Relaxed structures from a DFT study of Si on Ga's site in ZnInGaO4 (R3m); ordered model

They can include metastable forms, forms that only their symmetry keeps from distorting, and reference structures, such as a clean host or a free molecule. Many lattices were held, and may come from another functional.

A supercell with the defect (8 Ga, 9 In, 36 O, 1 Si and 9 Zn atoms, charge +1), relaxed in r2SCAN:
63
Lattice="-4.9757 -8.6182 0 -9.9514 0 0 3.3171 -3.8303 -8.603" pbc="T T T"
Zn -4.976 -12.444 -8.599
Zn -6.626 -9.57 -8.601
Zn -8.29 -6.704 -8.599
Zn -6.632 -3.828 -8.6
O -8.292 -10.532 -8.051
O 1.66 -4.786 -8.052
O -4.946 -10.516 -8.014
O -1.685 -10.518 -8.021
O -6.606 -7.642 -8.014
O -0.028 -7.644 -8.023
O -4.976 -4.817 -8.021
O -1.66 -4.819 -8.023
O -3.316 -7.659 -7.884
Ga -11.607 -10.515 -6.074
Ga -8.294 -10.535 -6.072
Ga -4.982 -10.517 -6.065
O -9.947 -9.58 -6.088
O -6.642 -9.581 -6.084
O -3.32 -9.381 -6.064
Ga -9.967 -7.674 -6.069
Ga -6.622 -7.676 -6.065
O -4.808 -6.805 -6.065
O -1.828 -6.803 -6.066
O -8.296 -6.713 -6.095
Ga -8.296 -4.791 -6.08
Ga -4.957 -4.795 -6.074
Ga -1.678 -4.796 -6.069
O -6.632 -3.83 -6.089
O -3.317 -3.826 -6.088
O -0.009 -3.83 -6.095
Si -3.318 -7.661 -6.047
O -3.317 -7.661 -4.235
O -9.972 -7.646 -4.133
O -6.619 -7.646 -4.129
O -8.3 -4.793 -4.124
O -4.976 -4.815 -4.141
O -1.655 -4.814 -4.133
O -6.657 -1.903 -4.141
O -3.319 -1.916 -4.11
O 0.021 -1.91 -4.129
In -9.953 -9.574 -3.051
In -6.638 -3.833 -3.082
In -3.316 -3.834 -3.051
In -13.268 -9.574 -3.044
In -6.633 -9.576 -3.036
In -11.61 -6.704 -3.036
In -8.294 -6.698 -3.044
In -4.973 -6.704 -3.044
In -9.947 -3.835 -3.045
O -11.621 -8.615 -1.989
O -8.297 -8.608 -1.981
O -4.956 -8.607 -1.987
O -3.32 -5.757 -1.989
O -9.948 -5.744 -1.972
O -6.629 -5.729 -1.979
O -8.275 -2.878 -1.979
O -4.993 -2.883 -1.991
O -1.651 -2.881 -1.982
Zn -6.635 -5.719 -0.02
Zn -3.319 -5.742 -0.003
Zn -8.271 -2.885 -0.02
Zn -4.996 -2.884 -0.026
Zn -6.633 -0.002 -0.003

A supercell with the defect (24 Ga, 25 In, 100 O, 1 Si and 25 Zn atoms, charge +1), relaxed in r2SCAN:
175
Lattice="-8.2929 -4.7879 8.603 0 9.5758 8.603 -8.2929 4.7879 -8.603" pbc="T T T"
Ga -9.952 3.83 -6.08
Ga -6.633 3.83 -6.08
O -8.292 4.788 -6.077
Ga -8.292 6.704 -6.08
O -9.957 3.827 -4.12
O -6.628 3.827 -4.12
O -8.292 6.711 -4.12
In -8.293 4.788 -3.082
In -13.27 1.914 -3.046
In -9.953 1.915 -3.047
In -6.632 1.915 -3.047
In -3.315 1.914 -3.046
In -11.611 4.786 -3.047
In -4.974 4.786 -3.047
In -9.95 7.663 -3.047
In -6.635 7.663 -3.047
In -8.292 10.536 -3.046
O -11.606 2.875 -1.973
O -8.293 2.889 -1.977
O -4.979 2.875 -1.973
O -9.937 5.738 -1.977
O -6.648 5.738 -1.977
O -8.293 8.614 -1.973
Zn -9.948 0.009 -0.004
Zn -6.637 0.009 -0.004
Zn -11.606 2.875 -0.003
Zn -8.293 2.902 -0.024
Zn -4.979 2.875 -0.003
Zn -13.259 5.744 -0.004
Zn -9.926 5.731 -0.024
Zn -6.659 5.732 -0.024
Zn -3.326 5.745 -0.004
Zn -11.604 8.611 -0.004
Zn -8.292 8.615 -0.003
Zn -4.981 8.611 -0.004
O -13.26 1.92 0.556
O -9.919 1.941 0.585
O -6.666 1.941 0.585
O -3.325 1.92 0.556
O -11.572 4.803 0.585
O -5.013 4.803 0.585
O -9.945 7.621 0.585
O -6.64 7.621 0.585
O -8.292 10.525 0.556
O -8.292 4.788 0.722
Ga -11.606 -0.953 2.528
Ga -8.292 -0.955 2.526
Ga -4.979 -0.953 2.528
O -13.268 0 2.514
O -9.945 0.02 2.509
O -6.64 0.02 2.509
O -3.317 0 2.514
Ga -13.277 1.91 2.528
Ga -9.956 1.939 2.534
Ga -6.629 1.939 2.534
Ga -3.308 1.91 2.528
O -14.927 2.873 2.514
O -11.617 2.869 2.518
O -4.968 2.869 2.517
O -1.658 2.873 2.514
O -8.293 3.072 2.539
Ga -14.921 4.789 2.528
Ga -11.592 4.772 2.534
Ga -4.993 4.772 2.534
Ga -1.664 4.789 2.528
O -9.779 5.646 2.539
O -6.806 5.646 2.539
O -13.247 5.741 2.509
O -3.337 5.741 2.509
Ga -13.266 7.66 2.526
Ga -9.928 7.653 2.534
Ga -6.657 7.653 2.534
Ga -3.319 7.66 2.526
O -11.595 8.603 2.509
O -8.292 8.627 2.517
O -4.99 8.603 2.509
Ga -11.608 10.528 2.528
Ga -8.292 10.544 2.528
Ga -4.977 10.528 2.528
O -9.951 11.491 2.514
O -6.634 11.491 2.514
Si -8.292 4.788 2.559
O -8.293 4.788 4.364
O -11.606 -0.955 4.482
O -8.292 -0.955 4.48
O -4.979 -0.955 4.482
O -13.268 1.916 4.488
O -9.929 1.929 4.467
O -6.656 1.929 4.467
O -3.317 1.916 4.488
O -14.922 4.79 4.483
O -11.587 4.801 4.467
O -4.998 4.801 4.467
O -1.663 4.79 4.483
O -9.95 7.635 4.467
O -6.634 7.635 4.467
O -13.266 7.66 4.48
O -3.318 7.66 4.48
O -11.609 10.529 4.482
O -8.292 10.533 4.488
O -4.976 10.529 4.482
In -8.292 -2.874 5.553
In -9.948 -0.003 5.558
In -6.637 -0.003 5.558
In -11.609 2.873 5.555
In -8.292 2.873 5.561
In -4.976 2.873 5.555
In -13.269 5.75 5.558
In -9.951 5.746 5.561
In -6.634 5.746 5.561
In -3.315 5.75 5.558
In -14.928 8.619 5.553
In -11.614 8.617 5.558
In -8.292 8.618 5.555
In -4.971 8.617 5.558
In -1.656 8.619 5.553
O -9.951 -1.915 6.619
O -6.634 -1.915 6.619
O -11.607 0.962 6.619
O -8.292 0.96 6.618
O -4.978 0.962 6.619
O -13.263 3.831 6.619
O -9.937 3.839 6.603
O -6.648 3.839 6.603
O -3.322 3.831 6.619
O -14.927 6.703 6.619
O -11.608 6.702 6.618
O -8.292 6.687 6.603
O -4.977 6.702 6.618
O -1.658 6.703 6.619
O -13.268 9.576 6.619
O -9.949 9.571 6.619
O -6.636 9.571 6.619
O -3.316 9.576 6.619
Zn -9.951 -1.916 8.591
Zn -6.634 -1.916 8.591
Zn -8.292 0.952 8.598
Zn -9.951 3.831 8.594
Zn -6.634 3.831 8.594
Zn -14.928 6.704 8.591
Zn -11.615 6.706 8.598
Zn -8.292 6.703 8.594
Zn -4.97 6.706 8.598
Zn -1.657 6.704 8.591
Zn -13.269 9.577 8.591
Zn -3.316 9.577 8.591
O -8.292 -2.874 9.158
O -9.961 0.001 9.159
O -6.624 0.001 9.159
O -11.612 2.872 9.154
O -8.292 2.872 9.151
O -4.973 2.872 9.153
O -13.273 5.737 9.159
O -9.952 5.746 9.151
O -6.633 5.746 9.151
O -3.312 5.737 9.159
O -14.928 8.619 9.158
O -11.604 8.627 9.159
O -8.292 8.621 9.153
O -4.981 8.627 9.159
O -1.657 8.619 9.158
O -8.292 0.954 11.109
Ga -8.292 2.872 11.127
O -9.953 3.829 11.107
O -6.631 3.829 11.107
Ga -9.952 5.746 11.127
Ga -6.633 5.746 11.127
O -11.613 6.705 11.109
O -8.292 6.706 11.107
O -4.972 6.705 11.109
O -8.292 2.871 13.081
O -9.952 5.746 13.081
O -6.633 5.746 13.081
O -8.292 4.788 15.218
Zn -8.292 4.788 17.189

A supercell with the defect (8 Ga, 9 In, 36 O, 1 Si and 9 Zn atoms, charge +1), relaxed in HSE06:
63
Lattice="-4.9688 -8.6062 0 -9.9376 0 0 3.3125 -3.825 -8.6122" pbc="T T T"
O -8.28 -10.517 -8.055
O 1.66 -4.778 -8.055
O -4.942 -10.502 -8.015
O -1.678 -10.503 -8.021
O -6.598 -7.633 -8.015
O -0.025 -7.636 -8.024
O -4.967 -4.807 -8.021
O -1.657 -4.808 -8.024
O -3.311 -7.648 -7.887
Ga -11.585 -10.5 -6.077
Ga -8.281 -10.519 -6.077
Ga -4.978 -10.502 -6.07
O -9.929 -9.568 -6.088
O -6.634 -9.569 -6.083
O -3.314 -9.367 -6.069
Ga -9.949 -7.667 -6.074
Ga -6.615 -7.667 -6.07
Si -3.312 -7.65 -6.055
O -4.8 -6.794 -6.069
O -1.825 -6.792 -6.072
O -8.283 -6.701 -6.095
Ga -8.283 -4.783 -6.084
Ga -4.948 -4.783 -6.077
Ga -1.676 -4.784 -6.074
O -6.622 -3.824 -6.09
O -3.312 -3.816 -6.088
O -0.006 -3.824 -6.095
O -3.311 -7.649 -4.244
O -9.956 -7.635 -4.14
O -6.609 -7.635 -4.135
O -8.285 -4.784 -4.126
O -4.969 -4.805 -4.145
O -1.652 -4.805 -4.14
O -6.646 -1.901 -4.145
O -3.313 -1.913 -4.111
O 0.021 -1.907 -4.135
In -13.248 -9.561 -3.059
In -9.938 -9.56 -3.061
In -11.592 -6.693 -3.054
In -8.281 -6.687 -3.056
In -4.966 -6.693 -3.059
In -9.931 -3.828 -3.056
In -6.628 -3.827 -3.087
In -3.31 -3.827 -3.061
In -6.623 -9.561 -3.048
O -11.604 -8.601 -2.009
O -8.283 -8.594 -1.998
O -4.947 -8.594 -2.006
O -9.933 -5.735 -1.991
O -6.618 -5.721 -1.992
O -3.313 -5.749 -2.009
O -8.264 -2.871 -1.992
O -4.984 -2.878 -2.003
O -1.647 -2.877 -1.998
Zn -11.593 -8.606 -0.014
Zn -8.28 -8.601 -0.004
Zn -4.966 -8.603 -0.006
Zn -9.93 -5.732 -0.009
Zn -6.625 -5.714 -0.023
Zn -3.313 -5.735 -0.014
Zn -11.59 -2.868 -0.004
Zn -8.262 -2.878 -0.023
Zn -4.986 -2.878 -0.028

A supercell with the defect (8 Ga, 9 In, 36 O, 1 Si and 9 Zn atoms, charge +1), relaxed in PBEsol:
63
Lattice="-4.9748 -8.6167 0 -9.9497 0 0 3.3166 -3.8296 -8.5971" pbc="T T T"
Zn -11.605 -12.443 -8.596
Zn -4.974 -12.441 -8.595
Zn -8.287 -6.702 -8.595
O -8.29 -10.529 -8.051
O 1.661 -4.784 -8.051
O -4.945 -10.514 -8.013
O -1.682 -10.515 -8.02
O -6.605 -7.641 -8.014
O -0.027 -7.643 -8.023
O -4.974 -4.814 -8.02
O -1.659 -4.816 -8.023
O -3.315 -7.657 -7.889
Ga -11.601 -10.514 -6.072
Ga -8.29 -10.532 -6.07
Ga -4.981 -10.515 -6.063
O -9.942 -9.578 -6.087
O -6.64 -9.579 -6.083
O -3.318 -9.386 -6.064
Ga -9.962 -7.673 -6.068
Ga -6.621 -7.674 -6.063
O -4.812 -6.799 -6.064
O -1.821 -6.797 -6.066
O -8.293 -6.71 -6.095
Ga -8.293 -4.789 -6.078
Ga -4.955 -4.791 -6.071
Ga -1.676 -4.792 -6.068
O -6.63 -3.829 -6.088
O -3.316 -3.823 -6.087
O -0.007 -3.829 -6.095
Si -3.316 -7.659 -6.047
O -3.315 -7.659 -4.23
O -9.968 -7.644 -4.131
O -6.617 -7.645 -4.126
O -8.297 -4.791 -4.122
O -4.974 -4.812 -4.138
O -1.654 -4.811 -4.131
O -6.654 -1.902 -4.138
O -3.317 -1.915 -4.107
O 0.021 -1.909 -4.126
In -6.636 -3.832 -3.079
In -13.264 -9.572 -3.044
In -9.95 -9.571 -3.05
In -6.631 -9.573 -3.035
In -11.607 -6.702 -3.036
In -8.291 -6.696 -3.044
In -4.972 -6.702 -3.044
In -9.944 -3.833 -3.044
In -3.314 -3.832 -3.05
O -11.617 -8.613 -1.989
O -8.294 -8.606 -1.981
O -4.954 -8.605 -1.987
O -3.318 -5.754 -1.989
O -9.945 -5.742 -1.973
O -6.627 -5.727 -1.98
O -8.273 -2.876 -1.98
O -4.991 -2.882 -1.991
O -1.65 -2.88 -1.981
Zn -11.606 -8.617 -0.006
Zn -9.94 -5.738 -0.001
Zn -6.633 -5.719 -0.023
Zn -3.317 -5.74 -0.006
Zn -8.27 -2.882 -0.023
Zn -4.994 -2.882 -0.029
